Relaxed structures: Sn2GeSiO8

One point defect at a time was put into Sn2GeSiO8: O vacancy (next to 1 Si); Sn vacancy. The perfect cell has 24 atoms. Its lattice was held, and the atoms relaxed.

A neutral O vacancy (next to 1 Si) in Sn2GeSiO8 (Cmmm), 24-atom cell, relaxed in PBE (VASP):
{"group": "Imm2", "cell": {"a": 6.566, "b": 12.142, "c": 6.427}, "sites": [["Ge", "4d", 0, 0.249, 0.5035], ["O", "2a", 0, 0, 0.214], ["O", "2a", 0, 0, 0.7779], ["O", "2b", 0, 0.5, 0.7789], ["O", "4d", 0, 0.2474, 0.2087], ["O", "4d", 0, 0.2583, 0.7968], ["O", "8e", 0.1766, 0.3865, 0.48], ["O", "8e", 0.178, 0.1188, 0.502], ["Si", "2a", 0, 0, 0.4965], ["Si", "2b", 0, 0.5, 0.5249], ["Sn", "4d", 0, 0.1243, 0.9922], ["Sn", "4d", 0, 0.3875, 0.0292]]}
